Relaxed structures: BaZnO2

One point defect at a time was put into BaZnO2: O vacancy (site 2 of 2); Ba vacancy. The perfect cell has 32 atoms. Its lattice was held, and the atoms relaxed.

BaZnO2 (Cmcm), relaxed in r2SCAN+D4:
{"group": "Cmcm", "cell": {"a": 3.469, "b": 11.957, "c": 5.923}, "sites": [["Ba", "4c", 0, 0.3728, 0.25], ["O", "4a", 0, 0, 0], ["O", "4c", 0, 0.3086, 0.75], ["Zn", "4c", 0, 0.1076, 0.25]]}

A neutral O vacancy (site 2 of 2) in BaZnO2 (Cmcm), 32-atom cell, relaxed in r2SCAN:
31
Lattice="5.2166 5.9926 0 -1.7389 5.9926 5.946 1.7389 -5.9926 5.946" pbc="T T T"
Ba 1.74 1.494 1.386
O 3.474 3.696 1.468
Zn 5.213 4.698 1.49
O 0.006 -0.006 2.972
O 1.744 5.977 2.986
Ba 1.747 -1.551 4.46
Zn 0.235 1.313 4.46
Zn 3.279 1.306 4.46
O 5.166 2.283 4.46
Ba -0.038 4.52 4.46
Ba 3.532 4.563 4.46
Zn 1.792 7.294 4.46
O 3.527 8.266 4.46
O 0.006 -0.006 5.947
O 1.744 5.977 5.933
O 3.475 0 5.951
O 1.741 -2.293 7.428
Zn 3.48 -1.294 7.429
Ba 5.215 1.532 7.437
O 0.002 3.7 7.437
Zn 1.741 4.699 7.436
Zn 5.213 4.698 7.429
Ba 3.476 7.525 7.428
Ba 1.74 1.494 7.533
O 3.474 3.696 7.451
O 1.736 5.992 8.915
O 5.208 5.977 8.931
Zn -0.071 1.292 10.406
O 1.731 2.247 10.406
Ba 3.45 4.488 10.406
O 5.208 5.977 11.881

A neutral O vacancy (site 2 of 2) in BaZnO2 (Cmcm), 32-atom cell, relaxed in PBEsol:
31
Lattice="5.1748 5.9423 0 -1.7249 5.9423 5.9066 1.7249 -5.9423 5.9066" pbc="T T T"
Ba 1.727 1.475 1.377
O 3.446 3.632 1.457
Zn 5.171 4.641 1.48
O 3.446 0.002 2.948
O 0.005 -0.005 2.952
O 1.731 5.927 2.968
Ba 1.733 -1.526 4.43
Zn 0.246 1.322 4.43
Zn 3.235 1.316 4.43
O 5.115 2.295 4.43
Ba -0.037 4.493 4.43
Ba 3.506 4.535 4.43
Zn 1.783 7.255 4.43
O 3.509 8.229 4.43
O 0.005 -0.005 5.908
O 3.446 0.002 5.912
O 1.731 5.927 5.892
O 1.728 -2.307 7.382
Zn 3.452 -1.3 7.38
Ba 5.173 1.511 7.387
O 0.003 3.635 7.385
O 3.446 3.632 7.402
Zn 1.727 4.642 7.386
Zn 5.171 4.641 7.38
Ba 3.448 7.453 7.379
Ba 1.727 1.475 7.483
O 5.167 5.926 8.873
Zn -0.074 1.302 10.337
O 1.718 2.26 10.337
Ba 3.42 4.462 10.337
O 5.167 5.926 11.8

A neutral O vacancy (site 2 of 2) in BaZnO2 (Cmcm), 32-atom cell, relaxed in r2SCAN+D4:
31
Lattice="5.2035 5.9784 0 -1.7345 5.9784 5.9235 1.7345 -5.9784 5.9235" pbc="T T T"
Ba 1.736 1.492 1.38
O 3.465 3.683 1.464
Zn 5.2 4.684 1.485
O 0.008 -0.005 2.961
O 3.464 0.001 2.958
O 1.741 5.963 2.975
Ba 1.742 -1.549 4.443
Zn 0.242 1.314 4.443
Zn 3.259 1.308 4.443
O 5.149 2.28 4.443
Ba -0.036 4.507 4.443
Ba 3.523 4.55 4.443
Zn 1.79 7.281 4.443
O 3.522 8.25 4.443
O 0.008 -0.005 5.924
O 3.464 0.001 5.928
O 1.741 5.963 5.91
O 1.737 -2.292 7.401
Zn 3.471 -1.293 7.401
Ba 5.202 1.528 7.409
O 0.003 3.686 7.407
O 3.465 3.683 7.421
Zn 1.736 4.685 7.408
Zn 5.2 4.684 7.4
Ba 3.468 7.506 7.4
Ba 1.736 1.492 7.505
O 5.194 5.963 8.897
Zn -0.072 1.292 10.366
O 1.728 2.246 10.366
Ba 3.441 4.479 10.366
O 5.194 5.963 11.835

A neutral Ba vacancy in BaZnO2 (Cmcm), 32-atom cell, spin-polarized, relaxed in r2SCAN:
31
Lattice="5.2166 5.9926 0 -1.7389 5.9926 5.946 1.7389 -5.9926 5.946" pbc="T T T"
Ba 1.738 1.545 1.47
O 3.48 3.749 1.452
Zn 5.251 4.745 1.473
O 5.155 6.084 2.882
O 1.792 5.957 2.988
Zn 3.328 1.148 4.46
Zn 0.078 1.202 4.46
O 5.131 2.108 4.46
O 1.737 2.274 4.46
Ba -0.007 4.445 4.46
Ba 3.748 4.396 4.46
Zn 1.823 7.217 4.46
O 3.493 8.235 4.46
O 6.941 0.04 5.929
O 1.792 5.957 5.931
O 3.509 0.075 6.049
O 5.155 6.084 6.038
O -0.006 3.734 7.226
Zn 3.439 -1.28 7.43
Ba 1.738 1.545 7.449
Ba 5.213 1.569 7.435
Zn 1.7 4.712 7.435
Zn 5.251 4.745 7.446
Ba 3.474 7.561 7.43
O 3.48 3.749 7.467
O 1.733 -2.259 7.639
O 1.77 6.068 8.817
O 5.202 6.032 8.936
Zn -0.022 1.375 10.406
O 1.799 2.118 10.406
Ba 3.246 4.454 10.406

A neutral Ba vacancy in BaZnO2 (Cmcm), 32-atom cell, spin-polarized, relaxed in PBEsol (doubtful):
31
Lattice="5.1748 5.9423 0 -1.7249 5.9423 5.9066 1.7249 -5.9423 5.9066" pbc="T T T"
O 3.452 3.69 1.444
Ba 1.724 1.522 1.451
Zn 5.209 4.691 1.462
O 5.111 6.036 2.862
O 1.78 5.902 2.97
Zn 0.074 1.209 4.43
Zn 3.307 1.156 4.43
O 5.084 2.124 4.43
O 1.723 2.282 4.43
Ba -0.01 4.416 4.43
Ba 3.714 4.368 4.43
Zn 1.807 7.171 4.43
O 3.468 8.197 4.43
O 6.885 0.036 5.889
O 1.78 5.902 5.89
O 3.483 0.077 6.011
O 5.111 6.036 5.998
O -0.005 3.67 7.174
Zn 3.41 -1.284 7.381
Ba 1.724 1.522 7.409
Ba 5.171 1.545 7.381
O 3.452 3.69 7.416
Zn 1.685 4.658 7.385
Zn 5.209 4.691 7.398
Ba 3.446 7.487 7.385
O 1.72 -2.272 7.593
O 1.758 6.019 8.756
O 5.16 5.978 8.878
Zn -0.022 1.38 10.337
O 1.789 2.141 10.337
Ba 3.221 4.423 10.337

A neutral Ba vacancy in BaZnO2 (Cmcm), 32-atom cell, spin-polarized, relaxed in r2SCAN+D4:
31
Lattice="5.2035 5.9784 0 -1.7345 5.9784 5.9235 1.7345 -5.9784 5.9235" pbc="T T T"
O 3.472 3.737 1.447
Ba 1.734 1.542 1.463
Zn 5.24 4.73 1.469
O 5.146 6.069 2.872
O 1.788 5.941 2.977
Zn 3.318 1.149 4.443
Zn 0.078 1.204 4.443
O 5.118 2.109 4.443
O 1.733 2.277 4.443
Ba -0.008 4.435 4.443
Ba 3.736 4.386 4.443
Zn 1.819 7.203 4.443
O 3.485 8.22 4.443
O 6.923 0.039 5.906
O 1.788 5.941 5.909
O 3.497 0.073 6.024
O 5.146 6.069 6.014
O -0.007 3.717 7.2
Zn 3.429 -1.282 7.401
Ba 1.734 1.542 7.422
Ba 5.2 1.565 7.405
O 3.472 3.737 7.439
Zn 1.694 4.697 7.408
Zn 5.24 4.73 7.416
Ba 3.465 7.543 7.404
O 1.728 -2.261 7.608
O 1.762 6.051 8.785
O 5.189 6.018 8.903
Zn -0.022 1.38 10.366
O 1.794 2.12 10.366
Ba 3.241 4.444 10.366
